Relaxed structures: Sr2Au3Sn4Ge

One point defect at a time was put into Sr2Au3Sn4Ge: Ge-on-Au antisite (5-fold site); Sn interstitial; Au interstitial. The perfect cell has 30 atoms. Its lattice was held, and the atoms relaxed.

Sr2Au3Sn4Ge (P-4m2), relaxed in PBEsol:
{"group": "P-4m2", "cell": {"a": 4.672, "c": 11.377}, "sites": [["Au", "1a", 0, 0, 0], ["Au", "2g", 0, 0.5, 0.6365], ["Ge", "1b", 0.5, 0.5, 0], ["Sn", "1c", 0.5, 0.5, 0.5], ["Sn", "1d", 0, 0, 0.5], ["Sn", "2g", 0, 0.5, 0.8692], ["Sr", "2g", 0, 0.5, 0.2451]]}

Sr2Au3Sn4Ge (P-4m2), relaxed in r2SCAN:
{"group": "P-4m2", "cell": {"a": 4.716, "c": 11.426}, "sites": [["Au", "1a", 0, 0, 0], ["Au", "2g", 0, 0.5, 0.6365], ["Ge", "1b", 0.5, 0.5, 0], ["Sn", "1c", 0.5, 0.5, 0.5], ["Sn", "1d", 0, 0, 0.5], ["Sn", "2g", 0, 0.5, 0.8701], ["Sr", "2g", 0, 0.5, 0.245]]}

A neutral Ge-on-Au antisite (5-fold site) in Sr2Au3Sn4Ge (P-4m2), 30-atom cell, relaxed in PBEsol:
30
Lattice="4.6725 -4.6725 0 -9.3449 -4.6725 0 0 0 -11.3771" pbc="T T T"
Au 0 -4.672 -11.356
Ge -2.336 -2.336 -11.323
Sn -7.009 -4.672 -9.85
Sn -2.361 -4.736 -9.917
Sn 2.361 -4.609 -9.917
Sr -4.672 -7.009 -8.584
Sr 0.063 -6.973 -8.638
Sr -0.063 -2.372 -8.638
Au -2.313 -4.675 -7.267
Au 2.313 -4.669 -7.267
Au -7.009 -4.672 -7.202
Sn -2.293 -6.993 -5.698
Sn -4.642 -4.654 -5.726
Sn 0 -4.672 -5.672
Sn 2.293 -2.352 -5.698
Sn -2.336 -2.336 -5.697
Sn -0.03 -0.018 -5.726
Ge -4.672 -7.009 -4.138
Au -4.654 -2.358 -4.119
Au -0.019 -2.314 -4.119
Sr -7.009 -4.672 -2.774
Sr -2.306 -4.676 -2.762
Sr 2.306 -4.669 -2.762
Sn -0.067 -2.354 -1.484
Sn -4.606 -2.319 -1.484
Sn -4.672 -7.009 -1.413
Ge -2.247 -7.059 -0.023
Au -9.311 -4.696 -0.002
Au -4.706 -4.649 -0.002
Ge 2.247 -2.286 -0.023

A neutral Ge-on-Au antisite (5-fold site) in Sr2Au3Sn4Ge (P-4m2), 30-atom cell, relaxed in r2SCAN:
30
Lattice="4.7156 -4.7156 0 -9.4313 -4.7156 0 0 0 -11.4261" pbc="T T T"
Au 0 -4.716 -11.408
Ge -2.358 -2.358 -11.378
Sn -2.379 -4.775 -9.967
Sn 2.379 -4.656 -9.967
Sn -7.073 -4.716 -9.906
Sr 0.064 -7.039 -8.677
Sr -0.064 -2.392 -8.677
Sr -4.716 -7.073 -8.621
Au -2.339 -4.723 -7.295
Au 2.339 -4.709 -7.295
Au -7.073 -4.716 -7.23
Sn -2.31 -7.057 -5.72
Sn -4.685 -4.691 -5.749
Sn 0 -4.716 -5.701
Sn -2.358 -2.358 -5.722
Sn 2.31 -2.374 -5.72
Sn -0.031 -0.025 -5.749
Ge -4.716 -7.073 -4.167
Au -4.693 -2.377 -4.135
Au -0.023 -2.339 -4.135
Sr -7.073 -4.716 -2.784
Sr -2.323 -4.715 -2.773
Sr 2.323 -4.716 -2.773
Sn -0.064 -2.371 -1.479
Sn -4.652 -2.345 -1.479
Sn -4.716 -7.073 -1.414
Ge -2.265 -7.119 -0.022
Au -9.401 -4.733 -0.001
Au -4.746 -4.699 -0.001
Ge 2.265 -2.312 -0.022

A neutral Sn interstitial in Sr2Au3Sn4Ge (P-4m2), 30-atom cell, relaxed in PBEsol:
31
Lattice="4.6725 -4.6725 0 -9.3449 -4.6725 0 0 0 -11.3771" pbc="T T T"
Sn -2.26 -4.791 -9.972
Sn 2.336 -4.672 -10.008
Sn -7.085 -4.554 -9.972
Sr -4.999 -7.001 -9.047
Sr -4.346 -2.344 -9.047
Sr 0 -2.336 -8.62
Sn -2.336 -7.009 -7.399
Au -6.891 -5.081 -7.362
Au 2.336 -4.672 -7.371
Au -2.454 -4.264 -7.362
Sn -4.541 -9.193 -5.796
Sn -0.131 -4.825 -5.796
Sn -4.672 -4.672 -5.664
Sn 2.32 -2.504 -5.716
Sn -2.32 -2.169 -5.716
Sn -2.336 -7.009 -4.675
Au 0 -2.336 -4.374
Au -4.963 -6.979 -3.99
Au -4.382 -2.366 -3.99
Sr 2.336 -4.672 -2.783
Sr -6.955 -4.778 -2.55
Sr -2.39 -4.567 -2.55
Sn 0 -2.336 -1.76
Sn -4.814 -7.082 -1.366
Sn 0.142 -6.935 -1.366
Ge -2.336 -7.009 -0.152
Au 0.034 -4.517 -0.078
Au -0.034 -0.155 -0.078
Au -4.672 -4.672 -0.002
Ge -2.095 -2.375 -0.033
Ge 2.095 -2.297 -0.033

A neutral Au interstitial in Sr2Au3Sn4Ge (P-4m2), 30-atom cell, relaxed in PBEsol:
31
Lattice="4.6725 -4.6725 0 -9.3449 -4.6725 0 0 0 -11.3771" pbc="T T T"
Ge -7.16 -6.836 -11.344
Au -4.672 -4.672 -11.285
Ge -2.185 -2.509 -11.344
Sn 2.336 -4.672 -10.076
Sn -2.302 -4.943 -9.852
Sn -7.043 -4.401 -9.852
Sr -5.118 -6.977 -8.823
Sr -4.227 -2.368 -8.823
Sr 0 -2.336 -8.664
Au -2.336 -7.009 -7.932
Au 2.336 -4.672 -7.396
Au -7.014 -4.925 -7.175
Au -2.331 -4.42 -7.175
Sn -4.675 -9.296 -5.711
Sn -4.672 -4.672 -5.671
Sn 0.003 -4.721 -5.711
Sn 2.302 -2.464 -5.68
Sn -2.302 -2.209 -5.68
Sn -2.336 -7.009 -5.26
Au 0 -2.336 -4.188
Au -4.827 -6.985 -4.061
Au -4.518 -2.36 -4.061
Sr -7.018 -4.682 -2.745
Sr -2.327 -4.663 -2.745
Sr 2.336 -4.672 -2.745
Sn 0 -2.336 -1.557
Sn -4.832 -6.984 -1.431
Sn -4.513 -2.361 -1.431
Ge -2.336 -7.009 -0.273
Au -9.29 -4.685 -0.035
Au -0.055 -4.66 -0.035

A neutral Au interstitial in Sr2Au3Sn4Ge (P-4m2), 30-atom cell, relaxed in r2SCAN:
31
Lattice="4.7156 -4.7156 0 -9.4313 -4.7156 0 0 0 -11.4261" pbc="T T T"
Ge -7.206 -6.923 -11.406
Ge -2.225 -2.509 -11.406
Au -4.716 -4.716 -11.321
Sn 2.358 -4.716 -10.107
Sn -2.313 -4.982 -9.915
Sn -7.119 -4.45 -9.915
Sr -5.168 -7.034 -8.846
Sr -4.263 -2.397 -8.846
Sr 0 -2.358 -8.712
Au -2.358 -7.073 -7.973
Au 2.358 -4.716 -7.412
Au -7.097 -4.968 -7.208
Au -2.334 -4.464 -7.208
Sn -4.727 -9.387 -5.724
Sn 0.011 -4.759 -5.724
Sn -4.716 -4.716 -5.714
Sn 2.317 -2.478 -5.705
Sn -2.317 -2.237 -5.705
Sn -2.358 -7.073 -5.29
Au 0 -2.358 -4.19
Au -4.872 -7.038 -4.092
Au -4.56 -2.394 -4.092
Sr -7.09 -4.728 -2.757
Sr -2.341 -4.703 -2.757
Sr 2.358 -4.716 -2.752
Sn 0 -2.358 -1.535
Sn -4.859 -7.038 -1.443
Sn -4.572 -2.394 -1.443
Ge -2.358 -7.073 -0.264
Au -9.395 -4.712 -0.035
Au -0.036 -4.72 -0.035
